Relaxed structures: HfSe2

In HfSe2, every Se atom was replaced by S or Te. Each began in the structure of HfSe2, and the atoms and the lattice relaxed within its symmetry.

HfSe2 (P-3m1), relaxed in rev-vdW-DF2 (CP2K):
{"group": "P-3m1", "cell": {"a": 3.75, "c": 6.22}, "sites": [["Hf", "1a", 0, 0, 0], ["Se", "2d", "1/3", "2/3", 0.2543]]}

HfS2 (P-3m1), held on the lattice of HfSe2, relaxed in rev-vdW-DF2 (CP2K):
{"group": "P-3m1", "cell": {"a": 3.751, "c": 6.219}, "sites": [["Hf", "1a", 0, 0, 0], ["S", "2d", "1/3", "2/3", 0.2248]]}
